Relaxed structures: Sn2H

The hydrogen that caps both faces of a (110) film of Sn was replaced by F or Cl. The film has 12 atoms in its cell. They relaxed, at the in-plane lattice that an earlier step gave it.

A sheet of Sn2H, relaxed in PBE (VASP):
12
Lattice="4.6998 0 0 0 6.6466 0 0 0 22.896" pbc="T T F"
H 2.35 2.352 6.561
H 0 5.957 6.561
Sn 2.35 3.35 7.988
Sn 0 4.958 7.988
Sn 0 0.004 10.284
Sn 2.35 1.658 10.284
Sn 2.35 3.327 12.612
Sn 0 4.981 12.612
Sn 0 0.027 14.908
Sn 2.35 1.635 14.908
H 2.35 2.633 16.335
H 0 5.675 16.335

A sheet of Sn2H, relaxed in PBEsol (SIESTA):
12
Lattice="4.6998 0 0 0 6.6466 0 0 0 22.896" pbc="T T F"
H 2.35 2.389 6.608
H 0 5.919 6.608
Sn 2.35 3.362 8.063
Sn 0 4.946 8.063
Sn 0 0.016 10.309
Sn 2.35 1.646 10.309
Sn 2.35 3.339 12.587
Sn 0 4.969 12.587
Sn 0 0.039 14.833
Sn 2.35 1.623 14.833
H 2.35 2.596 16.288
H 0 5.712 16.288

A sheet of Sn2H, with F for the outermost H, relaxed in PBE (VASP):
12
Lattice="4.6998 0 0 0 6.6466 0 0 0 23.0037" pbc="T T F"
F 2.35 2.082 6.48
F 0 6.226 6.48
Sn 2.35 3.339 7.979
Sn 0 4.969 7.979
Sn 2.35 1.664 10.33
Sn 0 6.644 10.33
Sn 2.35 3.321 12.674
Sn 0 4.987 12.674
Sn 0 0.016 15.025
Sn 2.35 1.646 15.025
F 2.35 2.903 16.524
F 0 5.406 16.524

A sheet of Sn2H, with F for the outermost H, relaxed in PBEsol (SIESTA):
12
Lattice="4.6998 0 0 0 6.6466 0 0 0 23.0037" pbc="T T F"
F 2.35 2.074 6.557
F 0 6.234 6.557
Sn 2.35 3.346 8.049
Sn 0 4.963 8.049
Sn 0 0.007 10.353
Sn 2.35 1.655 10.353
Sn 2.35 3.33 12.651
Sn 0 4.978 12.651
Sn 0 0.022 14.954
Sn 2.35 1.639 14.954
F 2.35 2.91 16.447
F 0 5.398 16.447

A sheet of Sn2H, with Cl for the outermost H, relaxed in PBE (VASP):
12
Lattice="4.6998 0 0 0 6.6466 0 0 0 23.7414" pbc="T T F"
Cl 2.35 2.197 6.349
Cl 0 6.111 6.349
Sn 2.35 3.357 8.396
Sn 0 4.951 8.396
Sn 0 0.01 10.709
Sn 2.35 1.651 10.709
Sn 2.35 3.334 13.032
Sn 0 4.974 13.032
Sn 0 0.034 15.345
Sn 2.35 1.628 15.345
Cl 2.35 2.787 17.393
Cl 0 5.521 17.393

A sheet of Sn2H, with Cl for the outermost H, relaxed in PBEsol (SIESTA):
12
Lattice="4.6998 0 0 0 6.6466 0 0 0 23.7414" pbc="T T F"
Cl 2.35 2.146 6.446
Cl 0 6.163 6.446
Sn 2.35 3.365 8.469
Sn 0 4.943 8.469
Sn 0 0.021 10.733
Sn 2.35 1.641 10.733
Sn 2.35 3.344 13.009
Sn 0 4.964 13.009
Sn 0 0.042 15.273
Sn 2.35 1.62 15.273
Cl 2.35 2.839 17.295
Cl 0 5.469 17.295
